Relaxed structures: NaMo3Se3

Films of NaMo3Se3 with (0001) faces were cut to different thicknesses. Each has the bulk's composition, and bare surfaces. Indices refer to the conventional cell of the ordered crystal (P63/m). The in-plane lattice was held at the bulk's, and all atoms relaxed.

NaMo3Se3 (P63/m), relaxed in PBE (GPAW):
{"group": "P6_3/m", "cell": {"a": 8.827, "c": 4.505}, "sites": [["Mo", "6h", 0.0444, 0.8527, 0.25], ["Na", "2c", "1/3", "2/3", 0.25], ["Se", "6h", 0.0873, 0.7079, 0.75]]}

The (0001) surface of NaMo3Se3 (P63/m), 4.5 Å film, relaxed in PBE (GPAW):
14
Lattice="8.8265 0 0 -4.4133 7.644 0 0 0 15.2547" pbc="T T F"
Se 5.875 0.001 6.469
Se 1.476 2.556 6.469
Se -2.938 5.088 6.469
Mo 1.496 0 6.582
Mo -0.748 1.295 6.582
Mo 3.665 6.349 6.582
Na 4.413 2.548 7.628
Na 0 5.096 7.627
Mo 7.331 0 8.673
Mo 0.748 1.295 8.673
Mo -3.666 6.349 8.673
Se 2.952 -0.001 8.785
Se -1.475 2.556 8.785
Se 2.937 5.088 8.785

The (0001) surface of NaMo3Se3 (P63/m), 6.8 Å film, relaxed in PBE (GPAW):
21
Lattice="8.8265 0 0 -4.4133 7.644 0 0 0 17.5093" pbc="T T F"
Se 1.362 2.656 6.458
Se -2.794 5.136 6.458
Se 1.432 7.496 6.458
Mo 1.424 0.066 6.562
Mo 8.057 1.2 6.562
Mo 3.759 6.378 6.562
Na 4.413 2.548 6.861
Se 3.011 0.196 8.755
Mo 0.72 1.423 8.755
Se 7.151 2.509 8.755
Se 3.078 4.938 8.755
Na 0 5.096 8.755
Mo -3.541 6.309 8.755
Mo 2.821 7.556 8.755
Na 4.413 2.548 10.648
Mo 1.424 0.066 10.948
Mo 8.057 1.2 10.948
Mo 3.759 6.378 10.948
Se 1.362 2.656 11.051
Se -2.794 5.136 11.051
Se 1.432 7.496 11.051

The (0001) surface of NaMo3Se3 (P63/m), 9.0 Å film, relaxed in PBE (GPAW):
28
Lattice="8.8265 0 0 -4.4133 7.644 0 0 0 19.764" pbc="T T F"
Se 5.853 0.001 6.405
Se 1.488 2.574 6.405
Se 5.899 5.068 6.405
Mo 1.456 -0.001 6.576
Mo -0.727 1.261 6.576
Mo 3.685 6.384 6.576
Na 4.413 2.548 7.461
Na 0 5.096 7.458
Mo 7.26 0.001 8.707
Mo 0.784 1.357 8.707
Mo 5.196 6.287 8.707
Se -1.503 2.606 8.77
Se 2.908 5.04 8.77
Se -1.405 7.642 8.77
Se 5.819 0.002 10.994
Se 1.505 2.604 10.994
Se 5.916 5.038 10.994
Mo -0.783 1.357 11.057
Mo 3.629 6.287 11.057
Mo -2.846 7.643 11.057
Na 4.413 2.548 12.306
Na 0 5.096 12.303
Mo 7.371 0.001 13.188
Mo 0.728 1.26 13.188
Mo -3.686 6.383 13.188
Se -1.486 2.576 13.359
Se 2.925 5.07 13.359
Se -1.44 7.643 13.359

The (0001) surface of NaMo3Se3 (P63/m), 11.3 Å film, relaxed in PBE (GPAW):
35
Lattice="8.8265 0 0 -4.4133 7.644 0 0 0 22.0186" pbc="T T F"
Se 1.192 2.732 6.439
Se -2.643 5.245 6.439
Se 1.451 7.31 6.439
Mo 1.422 0.163 6.563
Mo 7.974 1.15 6.563
Mo 3.843 6.331 6.563
Na 4.413 2.548 7.033
Na 0 5.096 8.003
Mo 0.608 1.447 8.732
Mo -3.464 6.394 8.732
Mo 2.856 7.447 8.732
Se 3 0.396 8.776
Se 6.984 2.4 8.776
Se 3.257 4.848 8.776
Mo 1.513 0.204 11.009
Mo 7.893 1.208 11.009
Na 4.413 2.548 11.009
Se 1.14 2.81 11.009
Se -2.55 5.252 11.009
Mo 3.834 6.231 11.009
Se 1.41 7.226 11.009
Se 3 0.396 13.242
Se 6.984 2.4 13.242
Se 3.257 4.848 13.242
Mo 0.608 1.447 13.287
Mo -3.464 6.394 13.287
Mo 2.856 7.447 13.287
Na 0 5.096 14.015
Na 4.413 2.548 14.986
Mo 1.422 0.163 15.456
Mo 7.974 1.15 15.456
Mo 3.843 6.331 15.456
Se 1.192 2.732 15.579
Se -2.643 5.245 15.579
Se 1.451 7.31 15.579
